Relaxed structures: MgCd3Se2Te2

In MgCd3Se2Te2, every Cd atom was replaced by Zn, Hg or Pb. Each began in the structure of MgCd3Se2Te2, and the atoms and the lattice relaxed within its symmetry.

MgCd3Se2Te2 (Cmmm), unstable to distortion according to a learned potential, relaxed in PBEsol (VASP):
{"group": "Cmmm", "cell": {"a": 8.226, "b": 11.575, "c": 4.118}, "sites": [["Cd", "2c", 0, 0.5, 0.5], ["Cd", "4e", 0.25, 0.25, 0], ["Mg", "2d", 0, 0, 0.5], ["Se", "4j", 0, 0.2394, 0.5], ["Te", "4g", 0.2482, 0.5, 0]]}

MgCd3Se2Te2 (Cmmm), unstable to distortion according to a learned potential, relaxed in LDA (GPAW):
{"group": "Cmmm", "cell": {"a": 8.123, "b": 11.406, "c": 4.066}, "sites": [["Cd", "2c", 0, 0.5, 0.5], ["Cd", "4e", 0.25, 0.25, 0], ["Mg", "2d", 0, 0, 0.5], ["Se", "4j", 0, 0.2419, 0.5], ["Te", "4g", 0.2485, 0.5, 0]]}

MgCd3Se2Te2 (Cmmm), unstable to distortion according to a learned potential, relaxed in BEEF-vdW (VASP):
{"group": "Cmmm", "cell": {"a": 8.439, "b": 11.953, "c": 4.225}, "sites": [["Cd", "2c", 0, 0.5, 0.5], ["Cd", "4e", 0.25, 0.25, 0], ["Mg", "2d", 0, 0, 0.5], ["Se", "4j", 0, 0.2299, 0.5], ["Te", "4g", 0.2455, 0.5, 0]]}

MgZn3Se2Te2 (Cmmm), unstable to distortion according to a learned potential, relaxed in PBEsol (VASP):
{"group": "Cmmm", "cell": {"a": 7.959, "b": 10.963, "c": 3.923}, "sites": [["Mg", "2d", 0, 0, 0.5], ["Se", "4j", 0, 0.2475, 0.5], ["Te", "4g", 0.2372, 0.5, 0], ["Zn", "2c", 0, 0.5, 0.5], ["Zn", "4e", 0.25, 0.25, 0]]}

MgZn3Se2Te2 (Cmmm), unstable to distortion according to a learned potential, relaxed in LDA (GPAW):
{"group": "Cmmm", "cell": {"a": 7.858, "b": 10.81, "c": 3.881}, "sites": [["Mg", "2d", 0, 0, 0.5], ["Se", "4j", 0, 0.2491, 0.5], ["Te", "4g", 0.2377, 0.5, 0], ["Zn", "2c", 0, 0.5, 0.5], ["Zn", "4e", 0.25, 0.25, 0]]}

MgZn3Se2Te2 (Cmmm), unstable to distortion according to a learned potential, relaxed in BEEF-vdW (VASP):
{"group": "Cmmm", "cell": {"a": 8.153, "b": 11.317, "c": 4.028}, "sites": [["Mg", "2d", 0, 0, 0.5], ["Se", "4j", 0, 0.2388, 0.5], ["Te", "4g", 0.2353, 0.5, 0], ["Zn", "2c", 0, 0.5, 0.5], ["Zn", "4e", 0.25, 0.25, 0]]}

MgHg3Se2Te2 (Cmmm), unstable to distortion according to a learned potential, relaxed in PBEsol (VASP):
{"group": "Cmmm", "cell": {"a": 8.278, "b": 11.603, "c": 4.152}, "sites": [["Hg", "2c", 0, 0.5, 0.5], ["Hg", "4e", 0.25, 0.25, 0], ["Mg", "2d", 0, 0, 0.5], ["Se", "4j", 0, 0.2341, 0.5], ["Te", "4g", 0.2487, 0.5, 0]]}

MgHg3Se2Te2 (Cmmm), unstable to distortion according to a learned potential, relaxed in LDA (GPAW):
{"group": "Cmmm", "cell": {"a": 8.187, "b": 11.463, "c": 4.105}, "sites": [["Hg", "2c", 0, 0.5, 0.5], ["Hg", "4e", 0.25, 0.25, 0], ["Mg", "2d", 0, 0, 0.5], ["Se", "4j", 0, 0.236, 0.5], ["Te", "4g", 0.2492, 0.5, 0]]}

MgHg3Se2Te2 (Cmmm), unstable to distortion according to a learned potential, relaxed in BEEF-vdW (VASP):
{"group": "Cmmm", "cell": {"a": 8.553, "b": 12.023, "c": 4.292}, "sites": [["Hg", "2c", 0, 0.5, 0.5], ["Hg", "4e", 0.25, 0.25, 0], ["Mg", "2d", 0, 0, 0.5], ["Se", "4j", 0, 0.2245, 0.5], ["Te", "4g", 0.2481, 0.5, 0]]}

MgPb3Se2Te2 (Cmmm), unstable to distortion according to a learned potential, relaxed in PBEsol (VASP):
{"group": "Cmmm", "cell": {"a": 8.669, "b": 12.434, "c": 4.324}, "sites": [["Mg", "2d", 0, 0, 0.5], ["Pb", "2c", 0, 0.5, 0.5], ["Pb", "4e", 0.25, 0.25, 0], ["Se", "4j", 0, 0.2419, 0.5], ["Te", "4g", 0.2286, 0, 0]]}

MgPb3Se2Te2 (Cmmm), unstable to distortion according to a learned potential, relaxed in LDA (GPAW):
{"group": "Cmmm", "cell": {"a": 8.57, "b": 12.289, "c": 4.276}, "sites": [["Mg", "2d", 0, 0, 0.5], ["Pb", "2c", 0, 0.5, 0.5], ["Pb", "4e", 0.25, 0.25, 0], ["Se", "4j", 0, 0.2421, 0.5], ["Te", "4g", 0.2289, 0, 0]]}

MgPb3Se2Te2 (Cmmm), unstable to distortion according to a learned potential, relaxed in BEEF-vdW (VASP):
{"group": "Cmmm", "cell": {"a": 8.91, "b": 12.779, "c": 4.423}, "sites": [["Mg", "2d", 0, 0, 0.5], ["Pb", "2c", 0, 0.5, 0.5], ["Pb", "4e", 0.25, 0.25, 0], ["Se", "4j", 0, 0.2419, 0.5], ["Te", "4g", 0.2261, 0, 0]]}

MgZn3Se2Te2 (Cmmm), held on the lattice of MgCd3Se2Te2, relaxed in r2SCAN (VASP):
{"group": "Cmmm", "cell": {"a": 8.3, "b": 11.693, "c": 4.162}, "sites": [["Mg", "2d", 0, 0, 0.5], ["Se", "4j", 0, 0.2317, 0.5], ["Te", "4g", 0.2288, 0.5, 0], ["Zn", "2c", 0, 0.5, 0.5], ["Zn", "4e", 0.25, 0.25, 0]]}

MgZn3Se2Te2 (Cmmm), held on the lattice of MgCd3Se2Te2, relaxed in PBEsol (VASP):
{"group": "Cmmm", "cell": {"a": 8.219, "b": 11.569, "c": 4.124}, "sites": [["Mg", "2d", 0, 0, 0.5], ["Se", "4j", 0, 0.2355, 0.5], ["Te", "4g", 0.229, 0.5, 0], ["Zn", "2c", 0, 0.5, 0.5], ["Zn", "4e", 0.25, 0.25, 0]]}

MgZn3Se2Te2 (Cmmm), held on the lattice of MgCd3Se2Te2, relaxed in LDA (GPAW):
{"group": "Cmmm", "cell": {"a": 8.12, "b": 11.399, "c": 4.071}, "sites": [["Mg", "2d", 0, 0, 0.5], ["Se", "4j", 0, 0.2389, 0.5], ["Te", "4g", 0.2299, 0.5, 0], ["Zn", "2c", 0, 0.5, 0.5], ["Zn", "4e", 0.25, 0.25, 0]]}

MgZn3Se2Te2 (Cmmm), held on the lattice of MgCd3Se2Te2, relaxed in BEEF-vdW (VASP):
{"group": "Cmmm", "cell": {"a": 8.436, "b": 11.93, "c": 4.229}, "sites": [["Mg", "2d", 0, 0, 0.5], ["Se", "4j", 0, 0.2263, 0.5], ["Te", "4g", 0.2278, 0.5, 0], ["Zn", "2c", 0, 0.5, 0.5], ["Zn", "4e", 0.25, 0.25, 0]]}
